Relaxed structures: ScPd8

In ScPd8, a fraction x of the Sc atoms was replaced by Zr. Every composition used one cell of 18 atoms with 2 of these sites, and the atoms and the lattice relaxed.

ScPd8 (C2/m), relaxed in r2SCAN (our DFT code):
{"group": "C2/m", "cell": {"a": 9.233, "b": 8.356, "c": 3.93, "beta": 115.15}, "sites": [["Pd", "4g", 0, 0.3325, 0], ["Pd", "4i", 0.1675, 0.5, 0.6674], ["Pd", "8j", 0.1667, 0.1667, 0.6666], ["Sc", "2a", 0, 0, 0]]}

ScPd8 (C2/m), relaxed in PBEsol (our DFT code):
{"group": "C2/m", "cell": {"a": 9.156, "b": 8.282, "c": 3.902, "beta": 115.19}, "sites": [["Pd", "4g", 0, 0.3328, 0], ["Pd", "4i", 0.1672, 0.5, 0.6673], ["Pd", "8j", 0.1669, 0.1669, 0.6669], ["Sc", "2a", 0, 0, 0]]}

ScPd8 (C2/m), relaxed in SOGGA (VASP):
{"group": "C2/m", "cell": {"a": 9.121, "b": 8.249, "c": 3.888, "beta": 115.19}, "sites": [["Pd", "4g", 0, 0.3331, 0], ["Pd", "4i", 0.1669, 0.5, 0.667], ["Pd", "8j", 0.1672, 0.1672, 0.6672], ["Sc", "2a", 0, 0, 0]]}

ZrScPd16 (C2/m), relaxed in PBEsol (our DFT code):
{"group": "C2/m", "cell": {"a": 9.178, "b": 8.3, "c": 7.815, "beta": 115.24}, "sites": [["Pd", "4g", 0, 0.3329, 0], ["Pd", "4h", 0, 0.3329, 0.5], ["Pd", "4i", 0.1671, 0.5, 0.8333], ["Pd", "4i", 0.1672, 0.5, 0.3339], ["Pd", "8j", 0.1668, 0.167, 0.3336], ["Pd", "8j", 0.1669, 0.1668, 0.8333], ["Sc", "2c", 0, 0, 0.5], ["Zr", "2a", 0, 0, 0]]}

ZrScPd16 (C2/m), relaxed in SOGGA (VASP):
{"group": "C2/m", "cell": {"a": 9.142, "b": 8.267, "c": 7.786, "beta": 115.25}, "sites": [["Pd", "4g", 0, 0.3332, 0], ["Pd", "4h", 0, 0.3331, 0.5], ["Pd", "4i", 0.1668, 0.5, 0.8331], ["Pd", "4i", 0.1669, 0.5, 0.3338], ["Pd", "8j", 0.1671, 0.1673, 0.3337], ["Pd", "8j", 0.1672, 0.1671, 0.8334], ["Sc", "2c", 0, 0, 0.5], ["Zr", "2a", 0, 0, 0]]}

ZrPd8 (Immm), relaxed in r2SCAN (our DFT code):
{"group": "Immm", "cell": {"a": 3.955, "b": 8.375, "c": 8.377}, "sites": [["Pd", "4g", 0, 0.3324, 0], ["Pd", "4i", 0, 0, 0.3324], ["Pd", "8l", 0, 0.3334, 0.3334], ["Zr", "2a", 0, 0, 0]]}

ZrPd8 (started in Immm), relaxed in PBEsol (our DFT code):
{"group": "C2/m", "cell": {"a": 9.185, "b": 8.313, "c": 3.918, "beta": 115.2}, "sites": [["Pd", "4g", 0, 0.3329, 0], ["Pd", "4i", 0.1671, 0.5, 0.667], ["Pd", "8j", 0.1668, 0.1669, 0.6669], ["Zr", "2a", 0, 0, 0]]}

ZrPd8 (started in Immm), relaxed in SOGGA (VASP):
{"group": "C2/m", "cell": {"a": 9.149, "b": 8.28, "c": 3.902, "beta": 115.2}, "sites": [["Pd", "4g", 0, 0.3332, 0], ["Pd", "4i", 0.1668, 0.5, 0.6667], ["Pd", "8j", 0.1671, 0.1671, 0.6671], ["Zr", "2a", 0, 0, 0]]}
